Relaxed structures: ScCoCuIn

Films of ScCoCuIn with (110) faces were cut to different thicknesses. Each has the bulk's composition, and bare surfaces. The in-plane lattice was held at the bulk's, and all atoms relaxed.

The (110) surface of ScCoCuIn (F-43m), 4.4 Å film, spin-polarized, relaxed in PBEsol:
8
Lattice="6.2292 0 0 0 4.4047 0 0 0 15.2024" pbc="T T F"
Sc 3.135 2.202 6.35
In 6.157 2.202 6.401
Cu 1.35 0 6.669
Co 4.931 0 7.002
Co 1.816 2.202 8.2
Cu 4.465 2.202 8.534
In 3.043 0 8.801
Sc 0.02 0 8.853

The (110) surface of ScCoCuIn (F-43m), 6.6 Å film, spin-polarized, relaxed in PBEsol:
12
Lattice="6.2292 0 0 0 4.4047 0 0 0 17.4047" pbc="T T F"
In 6.207 2.202 6.423
Sc 3.148 2.202 6.475
Cu 1.454 0 6.595
Co 4.794 0 6.687
In 3.094 0 8.702
Sc 6.176 0 8.702
Co 1.619 2.202 8.702
Cu 4.622 2.202 8.702
Co 4.794 0 10.718
Cu 1.454 0 10.81
Sc 3.148 2.202 10.929
In 6.207 2.202 10.982

The (110) surface of ScCoCuIn (F-43m), 8.8 Å film, spin-polarized, relaxed in PBEsol:
16
Lattice="6.2292 0 0 0 4.4047 0 0 0 19.6071" pbc="T T F"
In 6.192 2.202 6.272
Sc 3.154 2.202 6.476
Cu 1.36 0 6.668
Co 4.88 0 6.774
Co 1.512 2.202 8.482
Cu 4.739 2.202 8.575
In 3.106 0 8.685
Sc 6.203 0 8.857
Sc 3.089 2.202 10.75
In 6.22 2.202 10.922
Cu 1.624 0 11.032
Co 4.626 0 11.125
Co 1.766 2.202 12.833
Cu 4.474 2.202 12.939
Sc 0.039 0 13.131
In 3.078 0 13.335
